Relaxed structures: HfAl2

The amount of Au in HfAl2 was varied, by putting it in place of one Al atom in cells of 48, 24 and 6 atoms. In each cell the atoms and the lattice relaxed.

HfAl2 (Fd-3m), relaxed in r2SCAN (VASP):
{"group": "Fd-3m", "origin": 2, "cell": {"a": 7.425}, "sites": [["Al", "16d", 0, 0, 0.5], ["Hf", "8a", 0.125, 0.125, 0.125]]}

HfAl2 (Fd-3m), relaxed in WC (Quantum ESPRESSO):
{"group": "Fd-3m", "origin": 2, "cell": {"a": 7.432}, "sites": [["Al", "16d", 0, 0, 0.5], ["Hf", "8a", 0.125, 0.125, 0.125]]}

HfAl2 (Fd-3m), relaxed in rSCAN (GPAW):
{"group": "Fd-3m", "origin": 2, "cell": {"a": 7.436}, "sites": [["Al", "16d", 0, 0, 0.5], ["Hf", "8a", 0.125, 0.125, 0.125]]}

Au substituting for Al in HfAl2 (Fd-3m), 3.12% Au, relaxed in r2SCAN (VASP):
{"group": "R-3m", "cell": {"a": 10.513, "c": 25.664}, "sites": [["Al", "3a", 0, 0, 0], ["Al", "9d", 0, 0.5, 0.5], ["Al", "9e", 0, 0.5, 0], ["Al", "18h", 0.0832, 0.1663, 0.4177], ["Al", "18h", 0.0835, 0.1669, 0.9168], ["Al", "36i", 0.0005, 0.2505, 0.2499], ["Au", "3b", 0, 0, 0.5], ["Hf", "6c", 0, 0, 0.1876], ["Hf", "6c", 0, 0, 0.3128], ["Hf", "18h", 0.0001, 0.5, 0.6876], ["Hf", "18h", 0.0038, 0.5019, 0.8122]]}

Au substituting for Al in HfAl2 (Fd-3m), 3.12% Au, relaxed in PBE (GPAW):
{"group": "R-3m", "cell": {"a": 10.588, "c": 25.851}, "sites": [["Al", "3b", 0, 0, 0.5], ["Al", "9d", 0, 0.5, 0.5], ["Al", "9e", 0, 0.5, 0], ["Al", "18h", 0.0833, 0.1665, 0.9175], ["Al", "18h", 0.0835, 0.1669, 0.4168], ["Al", "36i", 0.0005, 0.2504, 0.7499], ["Au", "3a", 0, 0, 0], ["Hf", "6c", 0, 0, 0.1872], ["Hf", "6c", 0, 0, 0.3124], ["Hf", "18h", 0.0001, 0.5, 0.1876], ["Hf", "18h", 0.0039, 0.502, 0.3122]]}

Au substituting for Al in HfAl2 (Fd-3m), 6.25% Au, relaxed in r2SCAN (VASP):
{"group": "R-3m", "cell": {"a": 10.525, "c": 12.814}, "sites": [["Al", "9e", 0, 0.5, 0], ["Al", "18g", 0, 0.2504, 0.5], ["Al", "18h", 0.0832, 0.1665, 0.1644], ["Au", "3a", 0, 0, 0], ["Hf", "6c", 0, 0, 0.3747], ["Hf", "18h", 0.0037, 0.5018, 0.3758]]}

Au substituting for Al in HfAl2 (Fd-3m), 6.25% Au, relaxed in PBE (GPAW):
{"group": "R-3m", "cell": {"a": 10.6, "c": 12.91}, "sites": [["Al", "9e", 0, 0.5, 0], ["Al", "18g", 0, 0.2503, 0.5], ["Al", "18h", 0.0834, 0.1667, 0.1647], ["Au", "3a", 0, 0, 0], ["Hf", "6c", 0, 0, 0.3747], ["Hf", "18h", 0.0039, 0.5019, 0.3758]]}

Au substituting for Al in HfAl2 (Fd-3m), 25% Au, relaxed in r2SCAN (VASP):
{"group": "R-3m", "cell": {"a": 5.294, "c": 12.73}, "sites": [["Al", "9d", 0, 0.5, 0.5], ["Au", "3a", 0, 0, 0], ["Hf", "6c", 0, 0, 0.377]]}

Au substituting for Al in HfAl2 (Fd-3m), 25% Au, relaxed in PBE (GPAW):
{"group": "R-3m", "cell": {"a": 5.335, "c": 12.847}, "sites": [["Al", "9d", 0, 0.5, 0.5], ["Au", "3a", 0, 0, 0], ["Hf", "6c", 0, 0, 0.3772]]}

Au substituting for Al in HfAl2 (Fd-3m), 25% Au, relaxed in WC (Quantum ESPRESSO):
{"group": "R-3m", "cell": {"a": 5.295, "c": 12.724}, "sites": [["Al", "9d", 0, 0.5, 0.5], ["Au", "3a", 0, 0, 0], ["Hf", "6c", 0, 0, 0.377]]}

Au substituting for Al in HfAl2 (Fd-3m), 25% Au, relaxed in rSCAN (GPAW):
{"group": "R-3m", "cell": {"a": 5.305, "c": 12.769}, "sites": [["Al", "9d", 0, 0.5, 0.5], ["Au", "3a", 0, 0, 0], ["Hf", "6c", 0, 0, 0.3771]]}
